Crystal record: In2SnSe4 (C2/m)

In2SnSe4 was derived from Y2SnTe4 (C2/m) by replacing Te by Se, then replacing Y by In.

How was it computed?
Structure relaxed by r2SCAN in our DFT code. Also run on that structure: the hybrid HSE06 (VASP) and the hybrid HISS+SOC (our DFT code). Relaxed separately: PBEsol (our DFT code).

Computing times, on virtual CPUs of a shared AMD EPYC server
Method | k-points | One run
r2SCAN (our DFT code) | 7×4×7 | 96 s on 1 CPU
PBEsol (our DFT code) | 7×4×7 | 63 s on 1 CPU
TASK (GPAW) | 7×4×7 | not given
HSE06 (VASP) | 4×2×4 | not given
HISS+SOC (our DFT code) | 4×2×4 | 6.9 min on 4 CPUs
One run is the wall time to compute the 7-atom cell from scratch, at fixed geometry with those k-points, plus any analysis of its bands, orbitals and charges, which differs between methods.

HISS is a doubly range-separated hybrid on PBE, with exact exchange only at middle range.

Where are the atoms?
The crystal is monoclinic (C2/m). Its primitive cell in extended XYZ format, in Å:
7
Lattice="0 4.0865 0 -2.8355 0 6.2181 7.4969 -2.0432 0.1757" pbc="T T T"
In 3.201 0 1.853
In 1.461 2.043 4.541
Sn 0 0 0
Se 0.67 0 2.919
Se 3.991 2.043 3.475
Se 5.314 0 0.166
Se -0.652 2.043 6.228

In has 6 Se at 2.70 to 2.93 Å; Sn has 6 Se at 2.99 Å.

What is known of its stability?
At 0 K, PBEsol finds no imaginary vibration at the zone centre.

What does the calculation predict?
Property | Method and value
Band gap (eV) | r2SCAN gives 0.03, HSE06 gives 0.28, PBEsol gives 0.00, HISS+SOC gives 0.36
Formation energy (eV/atom) | r2SCAN gives −0.578, PBEsol gives −0.460
Volume per atom (Å³) | r2SCAN gives 27.50, PBEsol gives 26.68
Bulk modulus (GPa) | PBEsol gives 43
Shear modulus (GPa) | PBEsol gives 19
Debye temperature from elasticity (K) | PBEsol gives 202
Highest TO phonon at Γ (cm⁻¹) | PBEsol gives 186

BLYP in the program VASP disagrees on the volume per atom, giving 31.08 Å³.